Relaxed structures: CrPdAs

The amount of P in CrPdAs was varied, by putting it in place of one As atom (next to 6 Cr and 3 Pd) in cells of 27 and 18 atoms. In each cell the atoms and the lattice relaxed.

CrPdAs (P-62m), spin-polarized, relaxed in r2SCAN (our DFT code):
{"group": "P-62m", "cell": {"a": 6.626, "c": 3.686}, "sites": [["As", "1b", 0, 0, 0.5], ["As", "2c", "1/3", "2/3", 0], ["Cr", "3f", 0, 0.7291, 0], ["Pd", "3g", 0, 0.3851, 0.5]]}

CrPdAs (P-62m), spin-polarized, relaxed in OFR2 (VASP):
{"group": "P-62m", "cell": {"a": 6.545, "c": 3.668}, "sites": [["As", "1b", 0, 0, 0.5], ["As", "2c", "1/3", "2/3", 0], ["Cr", "3f", 0, 0.7317, 0], ["Pd", "3g", 0, 0.3869, 0.5]]}

CrPdAs (P-62m), spin-polarized, relaxed in HSE06 (our DFT code):
{"group": "P-62m", "cell": {"a": 6.666, "c": 3.661}, "sites": [["As", "1b", 0, 0, 0.5], ["As", "2c", "1/3", "2/3", 0], ["Cr", "3f", 0, 0.7285, 0], ["Pd", "3g", 0, 0.3849, 0.5]]}

CrPdAs (P-62m), spin-polarized, relaxed in HSE12s (our DFT code):
{"group": "P-62m", "cell": {"a": 6.83, "c": 3.528}, "sites": [["As", "1b", 0, 0, 0.5], ["As", "2c", "1/3", "2/3", 0], ["Cr", "3f", 0, 0.727, 0], ["Pd", "3g", 0, 0.3881, 0.5]]}

P substituting for As (next to 6 Cr and 3 Pd) in CrPdAs (P-62m), 11.1% P, spin-polarized, relaxed in r2SCAN (our DFT code):
{"group": "R3m", "cell": {"a": 11.436, "c": 11.022}, "sites": [["As", "3a", 0, 0, 0.4997], ["As", "3a", 0, 0, 0.8343], ["As", "18c", 0.0008, 0.3338, 0], ["Cr", "9b", 0.0886, 0.1772, 0.3296], ["Cr", "9b", 0.089, 0.1781, 0.0032], ["Cr", "9b", 0.0905, 0.1809, 0.6675], ["P", "3a", 0, 0, 0.1662], ["Pd", "9b", 0.2044, 0.4089, 0.4997], ["Pd", "9b", 0.205, 0.4101, 0.1664], ["Pd", "9b", 0.2091, 0.4181, 0.8336]]}

P substituting for As (next to 6 Cr and 3 Pd) in CrPdAs (P-62m), 11.1% P, spin-polarized, relaxed in PBEsol (our DFT code):
{"group": "R3m", "cell": {"a": 11.16, "c": 10.912}, "sites": [["As", "3a", 0, 0, 0.4994], ["As", "3a", 0, 0, 0.8346], ["As", "18c", 0.0017, 0.3341, 0.9999], ["Cr", "9b", 0.0859, 0.1718, 0.3276], ["Cr", "9b", 0.0862, 0.1723, 0.0052], ["Cr", "9b", 0.0885, 0.177, 0.6676], ["P", "3a", 0, 0, 0.1664], ["Pd", "9b", 0.2029, 0.4059, 0.4998], ["Pd", "9b", 0.2039, 0.4079, 0.1663], ["Pd", "9b", 0.2059, 0.4118, 0.8336]]}

P substituting for As (next to 6 Cr and 3 Pd) in CrPdAs (P-62m), 11.1% P, spin-polarized, relaxed in OFR2 (VASP):
{"group": "R3m", "cell": {"a": 11.279, "c": 10.971}, "sites": [["As", "3a", 0, 0, 0.4997], ["As", "3a", 0, 0, 0.8344], ["As", "18c", 0.0012, 0.3338, 0.9999], ["Cr", "9b", 0.0873, 0.1746, 0.329], ["Cr", "9b", 0.0876, 0.1751, 0.0039], ["Cr", "9b", 0.0894, 0.1788, 0.6675], ["P", "3a", 0, 0, 0.1664], ["Pd", "9b", 0.2037, 0.4074, 0.4996], ["Pd", "9b", 0.2044, 0.4089, 0.1665], ["Pd", "9b", 0.2074, 0.4149, 0.8335]]}

P substituting for As (next to 6 Cr and 3 Pd) in CrPdAs (P-62m), 11.1% P, spin-polarized, relaxed in HSE06 (our DFT code):
{"group": "R3m", "cell": {"a": 11.536, "c": 10.889}, "sites": [["As", "3a", 0, 0, 0.4998], ["As", "3a", 0, 0, 0.8342], ["As", "18c", 0.001, 0.3338, 0.9999], ["Cr", "9b", 0.0891, 0.1781, 0.3295], ["Cr", "9b", 0.0895, 0.1789, 0.0032], ["Cr", "9b", 0.0909, 0.1819, 0.6675], ["P", "3a", 0, 0, 0.1663], ["Pd", "9b", 0.2045, 0.4091, 0.4996], ["Pd", "9b", 0.2053, 0.4106, 0.1664], ["Pd", "9b", 0.2084, 0.4168, 0.8338]]}

P substituting for As (next to 6 Cr and 3 Pd) in CrPdAs (P-62m), 11.1% P, spin-polarized, relaxed in HSE12s (our DFT code):
{"group": "R3m", "cell": {"a": 11.649, "c": 10.8}, "sites": [["As", "3a", 0, 0, 0.4998], ["As", "3a", 0, 0, 0.834], ["As", "18c", 0.0011, 0.3339, 0], ["Cr", "9b", 0.089, 0.1781, 0.3293], ["Cr", "9b", 0.0894, 0.1789, 0.0032], ["Cr", "9b", 0.0911, 0.1822, 0.6674], ["P", "3a", 0, 0, 0.1663], ["Pd", "9b", 0.2036, 0.4073, 0.4995], ["Pd", "9b", 0.2045, 0.409, 0.1667], ["Pd", "9b", 0.2076, 0.4151, 0.8338]]}

P substituting for As (next to 6 Cr and 3 Pd) in CrPdAs (P-62m), 16.7% P, spin-polarized, relaxed in r2SCAN (our DFT code):
{"group": "P-62m", "cell": {"a": 6.585, "c": 7.343}, "sites": [["As", "1b", 0, 0, 0.5], ["As", "4h", "1/3", "2/3", 0.2497], ["Cr", "6i", 0, 0.7328, 0.2447], ["P", "1a", 0, 0, 0], ["Pd", "3f", 0, 0.3727, 0], ["Pd", "3g", 0, 0.3865, 0.5]]}

P substituting for As (next to 6 Cr and 3 Pd) in CrPdAs (P-62m), 16.7% P, spin-polarized, relaxed in PBEsol (our DFT code):
{"group": "P-62m", "cell": {"a": 6.398, "c": 7.288}, "sites": [["As", "1b", 0, 0, 0.5], ["As", "4h", "1/3", "2/3", 0.25], ["Cr", "6i", 0, 0.7433, 0.2411], ["P", "1a", 0, 0, 0], ["Pd", "3f", 0, 0.3834, 0], ["Pd", "3g", 0, 0.3921, 0.5]]}

P substituting for As (next to 6 Cr and 3 Pd) in CrPdAs (P-62m), 16.7% P, spin-polarized, relaxed in OFR2 (VASP):
{"group": "P-62m", "cell": {"a": 6.508, "c": 7.291}, "sites": [["As", "1b", 0, 0, 0.5], ["As", "4h", "1/3", "2/3", 0.2496], ["Cr", "6i", 0, 0.736, 0.2442], ["P", "1a", 0, 0, 0], ["Pd", "3f", 0, 0.3764, 0], ["Pd", "3g", 0, 0.3884, 0.5]]}

P substituting for As (next to 6 Cr and 3 Pd) in CrPdAs (P-62m), 16.7% P, spin-polarized, relaxed in HSE06 (our DFT code):
{"group": "P-62m", "cell": {"a": 6.624, "c": 7.292}, "sites": [["As", "1b", 0, 0, 0.5], ["As", "4h", "1/3", "2/3", 0.2495], ["Cr", "6i", 0, 0.7319, 0.2446], ["P", "1a", 0, 0, 0], ["Pd", "3f", 0, 0.3746, 0], ["Pd", "3g", 0, 0.3862, 0.5]]}

P substituting for As (next to 6 Cr and 3 Pd) in CrPdAs (P-62m), 16.7% P, spin-polarized, relaxed in HSE12s (our DFT code):
{"group": "P-62m", "cell": {"a": 6.788, "c": 7.029}, "sites": [["As", "1b", 0, 0, 0.5], ["As", "4h", "1/3", "2/3", 0.2496], ["Cr", "6i", 0, 0.7312, 0.2441], ["P", "1a", 0, 0, 0], ["Pd", "3f", 0, 0.3815, 0], ["Pd", "3g", 0, 0.3903, 0.5]]}
